Relaxed structures: Al3AsSb2

In Al3AsSb2, one Sb atom in 12 (site 1 of 4) was replaced by Si, Se or Te. All runs used one cell of 36 atoms, in which the atoms and the lattice relaxed.

Si substituting for Sb (site 1 of 4) in Al3AsSb2 (P3m1), 1 in 12, spin-polarized, relaxed in r2SCAN (VASP):
{"group": "P31m", "cell": {"a": 7.278, "c": 21.031}, "sites": [["Al", "1a", 0, 0, 0.3439], ["Al", "1a", 0, 0, 0.6712], ["Al", "1a", 0, 0, 0.9846], ["Al", "2b", "1/3", "2/3", 0.3429], ["Al", "2b", "1/3", "2/3", 0.673], ["Al", "2b", "1/3", "2/3", 0.9943], ["Al", "3c", 0, 0.3102, 0.8254], ["Al", "3c", 0, 0.3318, 0.1671], ["Al", "3c", 0, 0.3342, 0.4961], ["As", "3c", 0, 0.3319, 0.707], ["As", "3c", 0, 0.334, 0.3784], ["Sb", "1a", 0, 0, 0.2166], ["Sb", "1a", 0, 0, 0.5434], ["Sb", "2b", "1/3", "2/3", 0.2152], ["Sb", "2b", "1/3", "2/3", 0.5447], ["Sb", "2b", "1/3", "2/3", 0.8681], ["Sb", "3c", 0, 0.3273, 0.041], ["Si", "1a", 0, 0, 0.8683]]}

Si substituting for Sb (site 1 of 4) in Al3AsSb2 (P3m1), 1 in 12, spin-polarized, relaxed in PBE (VASP):
{"group": "P31m", "cell": {"a": 7.34, "c": 21.183}, "sites": [["Al", "1a", 0, 0, 0.3438], ["Al", "1a", 0, 0, 0.6713], ["Al", "1a", 0, 0, 0.9843], ["Al", "2b", "1/3", "2/3", 0.3426], ["Al", "2b", "1/3", "2/3", 0.6731], ["Al", "2b", "1/3", "2/3", 0.9945], ["Al", "3c", 0, 0.3099, 0.8259], ["Al", "3c", 0, 0.3316, 0.167], ["Al", "3c", 0, 0.3343, 0.4962], ["As", "3c", 0, 0.3318, 0.7073], ["As", "3c", 0, 0.3341, 0.3783], ["Sb", "1a", 0, 0, 0.2164], ["Sb", "1a", 0, 0, 0.5433], ["Sb", "2b", "1/3", "2/3", 0.2149], ["Sb", "2b", "1/3", "2/3", 0.5447], ["Sb", "2b", "1/3", "2/3", 0.8681], ["Sb", "3c", 0, 0.3268, 0.0407], ["Si", "1a", 0, 0, 0.8682]]}

Se substituting for Sb (site 1 of 4) in Al3AsSb2 (P3m1), 1 in 12, relaxed in r2SCAN (VASP):
{"group": "P31m", "cell": {"a": 7.343, "c": 20.864}, "sites": [["Al", "1a", 0, 0, 0.3453], ["Al", "1a", 0, 0, 0.6694], ["Al", "1a", 0, 0, 0.9923], ["Al", "2b", "1/3", "2/3", 0.3438], ["Al", "2b", "1/3", "2/3", 0.6726], ["Al", "2b", "1/3", "2/3", 0.9962], ["Al", "3c", 0, 0.3261, 0.8228], ["Al", "3c", 0, 0.3313, 0.1694], ["Al", "3c", 0, 0.3349, 0.4964], ["As", "3c", 0, 0.3297, 0.7056], ["As", "3c", 0, 0.3343, 0.3778], ["Sb", "1a", 0, 0, 0.2163], ["Sb", "1a", 0, 0, 0.5418], ["Sb", "2b", "1/3", "2/3", 0.2145], ["Sb", "2b", "1/3", "2/3", 0.5441], ["Sb", "2b", "1/3", "2/3", 0.8689], ["Sb", "3c", 0, 0.3305, 0.0403], ["Se", "1a", 0, 0, 0.8671]]}

Se substituting for Sb (site 1 of 4) in Al3AsSb2 (P3m1), 1 in 12, relaxed in PBE (VASP):
{"group": "P31m", "cell": {"a": 7.411, "c": 21.025}, "sites": [["Al", "1a", 0, 0, 0.3454], ["Al", "1a", 0, 0, 0.6694], ["Al", "1a", 0, 0, 0.9928], ["Al", "2b", "1/3", "2/3", 0.3437], ["Al", "2b", "1/3", "2/3", 0.6723], ["Al", "2b", "1/3", "2/3", 0.9965], ["Al", "3c", 0, 0.3262, 0.823], ["Al", "3c", 0, 0.3314, 0.1696], ["Al", "3c", 0, 0.3348, 0.4964], ["As", "3c", 0, 0.3303, 0.7054], ["As", "3c", 0, 0.3345, 0.3775], ["Sb", "1a", 0, 0, 0.2162], ["Sb", "1a", 0, 0, 0.5415], ["Sb", "2b", "1/3", "2/3", 0.2144], ["Sb", "2b", "1/3", "2/3", 0.5438], ["Sb", "2b", "1/3", "2/3", 0.869], ["Sb", "3c", 0, 0.3308, 0.0405], ["Se", "1a", 0, 0, 0.8674]]}

Te substituting for Sb (site 1 of 4) in Al3AsSb2 (P3m1), 1 in 12, relaxed in r2SCAN (VASP):
{"group": "P31m", "cell": {"a": 7.378, "c": 20.934}, "sites": [["Al", "1a", 0, 0, 0.3453], ["Al", "1a", 0, 0, 0.6701], ["Al", "1a", 0, 0, 0.9994], ["Al", "2b", "1/3", "2/3", 0.345], ["Al", "2b", "1/3", "2/3", 0.6701], ["Al", "2b", "1/3", "2/3", 0.997], ["Al", "3c", 0, 0.3331, 0.1712], ["Al", "3c", 0, 0.3334, 0.4959], ["Al", "3c", 0, 0.3438, 0.8194], ["As", "3c", 0, 0.3335, 0.7033], ["As", "3c", 0, 0.3336, 0.3776], ["Sb", "1a", 0, 0, 0.2162], ["Sb", "1a", 0, 0, 0.5421], ["Sb", "2b", "1/3", "2/3", 0.216], ["Sb", "2b", "1/3", "2/3", 0.5423], ["Sb", "2b", "1/3", "2/3", 0.8694], ["Sb", "3c", 0, 0.3344, 0.0423], ["Te", "1a", 0, 0, 0.8673]]}

Te substituting for Sb (site 1 of 4) in Al3AsSb2 (P3m1), 1 in 12, relaxed in PBE (VASP):
{"group": "P31m", "cell": {"a": 7.439, "c": 21.108}, "sites": [["Al", "1a", 0, 0, 0.3452], ["Al", "1a", 0, 0, 0.67], ["Al", "1a", 0, 0, 0.9999], ["Al", "2b", "1/3", "2/3", 0.345], ["Al", "2b", "1/3", "2/3", 0.67], ["Al", "2b", "1/3", "2/3", 0.9972], ["Al", "3c", 0, 0.3333, 0.1714], ["Al", "3c", 0, 0.3333, 0.496], ["Al", "3c", 0, 0.3435, 0.8193], ["As", "3c", 0, 0.3336, 0.3775], ["As", "3c", 0, 0.3336, 0.703], ["Sb", "1a", 0, 0, 0.2161], ["Sb", "1a", 0, 0, 0.542], ["Sb", "2b", "1/3", "2/3", 0.2161], ["Sb", "2b", "1/3", "2/3", 0.5422], ["Sb", "2b", "1/3", "2/3", 0.8694], ["Sb", "3c", 0, 0.3348, 0.0426], ["Te", "1a", 0, 0, 0.8675]]}
